Relaxed structures: PtS

Shear strain was applied to PtS between [001] and [100]. The strain is the decrease of the right angle between them, in hundredths of a radian. Only the atoms relaxed in the strained cells.

PtS (P42/mmc), relaxed in LAK (VASP):
{"group": "P4_2/mmc", "cell": {"a": 3.552, "c": 6.132}, "sites": [["Pt", "2c", 0, 0.5, 0], ["S", "2e", 0, 0, 0.25]]}

PtS (P42/mmc), +0.75% shear strain between [001] and [100], relaxed in r2SCAN (VASP):
{"group": "P2/m", "cell": {"a": 3.498, "b": 3.498, "c": 6.109, "beta": 90.43}, "sites": [["Pt", "1b", 0, 0.5, 0], ["Pt", "1g", 0.5, 0, 0.5], ["S", "2m", 0.0029, 0, 0.75]]}

PtS (P42/mmc), +0.75% shear strain between [001] and [100], relaxed in PBEsol (Quantum ESPRESSO):
{"group": "P2/m", "cell": {"a": 3.471, "b": 3.471, "c": 6.066, "beta": 90.43}, "sites": [["Pt", "1b", 0, 0.5, 0], ["Pt", "1g", 0.5, 0, 0.5], ["S", "2m", 0.0029, 0, 0.75]]}

PtS (P42/mmc), +0.75% shear strain between [001] and [100], relaxed in LAK (VASP):
{"group": "P2/m", "cell": {"a": 3.552, "b": 3.552, "c": 6.132, "beta": 90.43}, "sites": [["Pt", "1b", 0, 0.5, 0], ["Pt", "1g", 0.5, 0, 0.5], ["S", "2m", 0.0027, 0, 0.75]]}

PtS (P42/mmc), +1.5% shear strain between [001] and [100], relaxed in r2SCAN (VASP):
{"group": "P2/m", "cell": {"a": 3.498, "b": 3.498, "c": 6.109, "beta": 90.86}, "sites": [["Pt", "1b", 0, 0.5, 0], ["Pt", "1g", 0.5, 0, 0.5], ["S", "2m", 0.0057, 0, 0.75]]}

PtS (P42/mmc), +1.5% shear strain between [001] and [100], relaxed in PBEsol (Quantum ESPRESSO):
{"group": "P2/m", "cell": {"a": 3.471, "b": 3.471, "c": 6.066, "beta": 90.86}, "sites": [["Pt", "1b", 0, 0.5, 0], ["Pt", "1g", 0.5, 0, 0.5], ["S", "2m", 0.0058, 0, 0.75]]}

PtS (P42/mmc), +1.5% shear strain between [001] and [100], relaxed in LAK (VASP):
{"group": "P2/m", "cell": {"a": 3.552, "b": 3.552, "c": 6.132, "beta": 90.86}, "sites": [["Pt", "1b", 0, 0.5, 0], ["Pt", "1g", 0.5, 0, 0.5], ["S", "2m", 0.0054, 0, 0.7501]]}

PtS (P42/mmc), +2.25% shear strain between [001] and [100], relaxed in r2SCAN (VASP):
{"group": "P2/m", "cell": {"a": 3.498, "b": 3.498, "c": 6.109, "beta": 91.29}, "sites": [["Pt", "1b", 0, 0.5, 0], ["Pt", "1g", 0.5, 0, 0.5], ["S", "2m", 0.0086, 0, 0.7501]]}

PtS (P42/mmc), +2.25% shear strain between [001] and [100], relaxed in PBEsol (Quantum ESPRESSO):
{"group": "P2/m", "cell": {"a": 3.471, "b": 3.471, "c": 6.066, "beta": 91.29}, "sites": [["Pt", "1b", 0, 0.5, 0], ["Pt", "1g", 0.5, 0, 0.5], ["S", "2m", 0.0087, 0, 0.7501]]}

PtS (P42/mmc), +2.25% shear strain between [001] and [100], relaxed in LDA (VASP):
{"group": "P2/m", "cell": {"a": 3.453, "b": 3.453, "c": 6.062, "beta": 91.29}, "sites": [["Pt", "1b", 0, 0.5, 0], ["Pt", "1g", 0.5, 0, 0.5], ["S", "2m", 0.0087, 0, 0.7501]]}

PtS (P42/mmc), +2.25% shear strain between [001] and [100], relaxed in LAK (VASP):
{"group": "P2/m", "cell": {"a": 3.552, "b": 3.552, "c": 6.132, "beta": 91.29}, "sites": [["Pt", "1b", 0, 0.5, 0], ["Pt", "1g", 0.5, 0, 0.5], ["S", "2m", 0.0081, 0, 0.7501]]}
